Relaxed structures: MgCd2HgS4

In MgCd2HgS4, one Mg atom in 4 was replaced by Ag, Sb or Bi. All runs used one cell of 32 atoms, in which the atoms and the lattice relaxed.

MgCd2HgS4 (Pm), relaxed in r2SCAN+rVV10:
{"group": "Pm", "cell": {"a": 6.698, "b": 4.122, "c": 7.102, "beta": 90.05}, "sites": [["Cd", "1a", 0.0004, 0, 0.3366], ["Cd", "1b", 0.9972, 0.5, 0.8296], ["Hg", "1b", 0.5014, 0.5, 0.164], ["Mg", "1a", 0.4995, 0, 0.6694], ["S", "1a", 0.1351, 0, 0.6691], ["S", "1a", 0.6217, 0, 0.3445], ["S", "1b", 0.1186, 0.5, 0.1659], ["S", "1b", 0.618, 0.5, 0.8208]]}

Ag substituting for Mg in MgCd2HgS4 (Pm), 1 in 4, relaxed in r2SCAN:
32
Lattice="-6.7214 0 7.073 6.7703 0 7.1189 -6.7458 8.3125 -0.023" pbc="T T T"
S -2.538 2.149 1.266
S 0.923 0 2.341
Mg -3.383 4.177 2.34
S -2.489 0 4.657
Cd 0.05 0 4.719
S 4.186 0 4.705
Cd -6.733 4.145 4.685
S -2.538 4.157 4.655
Cd 0.012 4.168 4.708
S -5.915 2.065 5.876
Hg -3.334 2.056 5.897
S 0.828 2.092 5.912
S -5.918 6.22 5.889
Hg -10.08 6.257 5.874
Hg 3.399 2.087 5.997
Hg -3.346 6.226 5.974
Cd -6.728 2.08 8.28
Cd -0.01 2.069 8.311
S -9.311 6.245 8.331
Cd -6.756 6.243 8.288
Cd 0.018 6.233 8.303
S -2.565 2.067 8.354
S -2.514 6.163 8.362
Mg -3.344 0 9.447
S 0.889 0 9.418
Ag 3.429 0 9.422
Mg -3.359 4.135 9.436
S 0.938 4.149 9.435
S -5.808 4.164 9.412
Cd 0.019 0 11.78
S -2.513 4.155 11.75
S -5.891 6.247 12.972

Ag substituting for Mg in MgCd2HgS4 (Pm), 1 in 4, relaxed in PBEsol:
32
Lattice="-6.6804 0 7.0198 6.7149 0 7.052 -6.6977 8.2377 -0.0161" pbc="T T T"
S -2.522 2.091 1.252
S 0.902 0 2.322
Mg -3.358 4.122 2.318
S -2.484 0 4.61
S -2.517 4.115 4.631
Cd 0.033 0 4.678
S 4.159 0 4.675
Cd -6.689 4.11 4.656
Cd 0.009 4.128 4.672
S -5.871 2.047 5.833
Hg -10.015 6.207 5.834
S -5.876 6.169 5.848
Hg -3.318 2.031 5.85
S 0.822 2.069 5.864
Hg 3.368 2.073 5.933
Hg -3.33 6.164 5.917
Cd -0.015 2.046 8.241
Cd -6.696 2.059 8.211
Cd -6.713 6.192 8.225
Cd 0.002 6.178 8.227
S -2.543 2.055 8.274
S -2.505 6.147 8.288
S -9.241 6.183 8.257
S 0.886 0 9.347
S -5.79 4.125 9.34
Mg -3.328 0 9.37
Ag 3.379 0 9.352
Mg -3.341 4.116 9.354
S 0.908 4.113 9.356
Cd 0.004 0 11.684
S -2.5 4.123 11.667
S -5.854 6.19 12.869

Ag substituting for Mg in MgCd2HgS4 (Pm), 1 in 4, relaxed in r2SCAN+rVV10:
32
Lattice="-6.6896 0 7.0273 6.7474 0 7.0817 -6.7185 8.2789 -0.0272" pbc="T T T"
S -2.526 2.141 1.265
S 0.924 0 2.324
Mg -3.369 4.163 2.327
S -2.475 0 4.622
S -2.525 4.143 4.63
Cd 0.052 0 4.692
S 4.173 0 4.685
Cd -6.706 4.127 4.653
Cd 0.013 4.152 4.68
S -5.886 2.056 5.834
Hg -10.036 6.234 5.831
S -5.89 6.194 5.847
Hg -3.317 2.045 5.858
S 0.829 2.085 5.875
Hg -3.331 6.202 5.945
Hg 3.387 2.077 5.972
Cd -6.695 2.07 8.228
Cd -6.726 6.217 8.235
S -2.55 2.058 8.303
Cd -0.007 2.061 8.262
S -2.497 6.138 8.319
S -9.268 6.221 8.276
Cd 0.023 6.209 8.255
S -5.777 4.147 9.349
Mg -3.322 0 9.392
S 0.898 0 9.356
Ag 3.423 0 9.363
Mg -3.34 4.116 9.381
S 0.941 4.132 9.376
Cd 0.025 0 11.708
S -2.497 4.136 11.684
S -5.857 6.223 12.889

Sb substituting for Mg in MgCd2HgS4 (Pm), 1 in 4, relaxed in r2SCAN:
32
Lattice="-6.8176 0 7.1675 6.6522 0 7.0108 -6.7349 8.502 0.0783" pbc="T T T"
S -2.49 2.469 1.265
S 0.847 0 2.31
Mg -3.386 4.403 2.441
S -2.71 0 4.396
Cd -0.118 0 4.665
S 4.089 0 4.731
S -2.584 4.227 4.733
Cd -0.041 4.244 4.746
Cd -6.776 4.258 4.824
Hg 3.278 2.19 5.827
Hg -3.378 2.078 5.938
S 0.682 2.085 5.909
Hg -3.457 6.312 5.905
S -5.994 2.137 5.981
Hg -10.113 6.424 6.016
S -6.053 6.417 5.987
Cd -0.134 2.162 8.313
Cd -0.032 6.326 8.309
Cd -6.767 2.176 8.387
S -2.572 6.033 8.354
Cd -6.869 6.34 8.392
S -2.669 2.033 8.459
S -9.404 6.469 8.538
Sb 3.235 0 8.932
S 0.719 0 9.509
Mg -3.469 4.099 9.53
S 0.824 4.229 9.462
S -5.911 4.273 9.541
Mg -3.499 0 9.557
S -2.667 4.275 11.822
Cd -0.182 0 11.947
S -6.077 6.365 13.07

Sb substituting for Mg in MgCd2HgS4 (Pm), 1 in 4, relaxed in PBEsol:
32
Lattice="-6.8081 0 7.1112 6.6295 0 6.943 -6.7188 8.4017 0.0841" pbc="T T T"
S -2.449 2.403 1.251
S 0.854 0 2.304
Mg -3.379 4.339 2.413
S -2.689 0 4.404
Cd -0.117 0 4.63
S 4.075 0 4.695
S -2.572 4.189 4.703
Cd -0.05 4.193 4.706
Cd -6.769 4.209 4.791
Hg 3.249 2.154 5.789
S -5.974 2.111 5.937
Hg -3.4 2.069 5.854
S 0.686 2.063 5.864
Hg -3.47 6.247 5.873
Hg -10.119 6.333 5.938
S -6.032 6.339 5.948
Cd -0.158 2.127 8.238
Cd -0.013 6.254 8.241
S -2.673 2.02 8.334
Cd -6.732 2.148 8.325
S -2.538 5.999 8.278
Cd -6.877 6.275 8.322
S -9.391 6.382 8.418
Sb 3.188 0 8.872
S 0.649 0 9.447
Mg -3.468 4.062 9.44
S 0.807 4.166 9.385
Mg -3.484 0 9.463
S -5.912 4.236 9.469
S -2.661 4.213 11.73
Cd -0.217 0 11.855
S -6.063 6.29 12.964

Sb substituting for Mg in MgCd2HgS4 (Pm), 1 in 4, relaxed in r2SCAN+rVV10:
32
Lattice="-6.7842 0 7.1346 6.6139 0 6.9732 -6.699 8.4477 0.0807" pbc="T T T"
S -2.468 2.456 1.248
S 0.846 0 2.311
Mg -3.37 4.367 2.436
S -2.713 0 4.327
Cd -0.149 0 4.644
S 4.069 0 4.723
S -2.575 4.179 4.719
Cd -0.043 4.222 4.732
Cd -6.742 4.226 4.813
Hg 3.249 2.191 5.786
Hg -3.335 2.007 5.907
S 0.673 2.067 5.884
Hg -3.45 6.257 5.867
S -5.944 2.125 5.962
Hg -10.034 6.441 5.987
S -6.026 6.381 5.965
Cd -0.143 2.143 8.278
S -2.553 5.992 8.302
Cd -0.025 6.288 8.273
S -2.666 2.022 8.423
Cd -6.724 2.159 8.354
Cd -6.842 6.305 8.359
S -9.365 6.426 8.504
Sb 3.181 0 8.784
S 0.814 4.195 9.424
Mg -3.48 0 9.526
S 0.7 0 9.472
Mg -3.455 4.081 9.49
S -5.885 4.252 9.504
S -2.66 4.269 11.773
Cd -0.178 0 11.904
S -6.029 6.322 13.016

Bi substituting for Mg in MgCd2HgS4 (Pm), 1 in 4, relaxed in r2SCAN:
32
Lattice="-6.859 0 7.1979 6.7172 0 7.0639 -6.7881 8.4679 0.067" pbc="T T T"
S -2.467 2.427 1.201
S 0.862 0 2.346
Mg -3.408 4.333 2.42
S -2.641 0 4.646
Cd -0.045 0 4.731
S 4.124 0 4.727
S -2.581 4.198 4.712
Cd -6.822 4.242 4.828
Cd -0.033 4.226 4.761
Hg 3.298 2.188 5.809
Hg -3.49 6.28 5.876
S -6.038 2.125 6.001
Hg -3.439 2.141 5.993
S 0.71 2.099 5.966
S -6.078 6.369 6.033
Hg -10.227 6.327 6.06
S -2.538 6.041 8.332
Cd -6.772 2.172 8.422
Cd -0.161 2.163 8.358
Cd -6.949 6.304 8.425
Cd 0.016 6.296 8.355
S -2.702 2.054 8.492
S -9.49 6.414 8.559
Bi 3.309 0 9.176
S 0.858 4.199 9.519
Mg -3.514 0 9.586
S 0.639 0 9.554
Mg -3.479 4.135 9.551
S -5.93 4.269 9.586
S -2.652 4.27 11.843
Cd -0.192 0 11.999
S -6.109 6.343 13.132

Bi substituting for Mg in MgCd2HgS4 (Pm), 1 in 4, relaxed in PBEsol:
32
Lattice="-6.8137 0 7.1397 6.6978 0 7.0306 -6.7558 8.3757 0.0545" pbc="T T T"
S -2.451 2.361 1.175
S 0.858 0 2.335
Mg -3.394 4.275 2.392
S -2.582 0 4.723
Cd -0.012 0 4.71
S 4.124 0 4.69
S -2.561 4.159 4.683
Cd -0.034 4.178 4.725
Cd -6.79 4.198 4.779
Hg 3.291 2.146 5.784
Hg -3.465 6.23 5.839
S -6 2.101 5.948
Hg -3.441 2.141 5.948
S 0.733 2.086 5.924
Hg -10.197 6.234 6.003
S -6.022 6.29 5.978
Cd -0.141 2.139 8.29
S -2.509 6.015 8.26
Cd -6.897 6.236 8.344
Cd 0.028 6.235 8.297
S -2.662 2.045 8.395
Cd -6.728 2.141 8.352
S -9.418 6.331 8.449
Bi 3.325 0 9.229
Mg -3.475 0 9.497
S 0.634 0 9.482
Mg -3.452 4.101 9.477
S -5.904 4.221 9.511
S 0.852 4.154 9.456
S -2.619 4.217 11.768
Cd -0.171 0 11.906
S -6.058 6.274 13.033

Bi substituting for Mg in MgCd2HgS4 (Pm), 1 in 4, relaxed in r2SCAN+rVV10:
32
Lattice="-6.8314 0 7.1602 6.6676 0 7.0054 -6.7495 8.4235 0.0774" pbc="T T T"
S -2.437 2.436 1.183
S 0.859 0 2.341
Mg -3.391 4.306 2.415
S -2.667 0 4.514
Cd -0.097 0 4.694
S 4.09 0 4.729
S -2.572 4.156 4.697
Cd -0.037 4.206 4.745
Cd -6.787 4.217 4.822
Hg 3.26 2.201 5.76
Hg -3.489 6.222 5.837
Hg -3.393 2.062 5.948
S 0.693 2.077 5.933
S -5.99 2.116 5.979
S -6.057 6.347 6.01
Hg -10.143 6.362 6.025
Cd -0.184 2.146 8.313
S -2.518 5.987 8.266
Cd 0.019 6.263 8.307
Cd -6.731 2.16 8.385
Cd -6.934 6.277 8.391
S -2.71 2.039 8.451
S -9.46 6.385 8.528
Bi 3.227 0 8.947
S 0.601 0 9.51
Mg -3.473 4.118 9.498
S 0.84 4.168 9.466
S -5.91 4.256 9.544
Mg -3.505 0 9.555
S -2.654 4.267 11.78
Cd -0.206 0 11.947
S -6.072 6.308 13.062
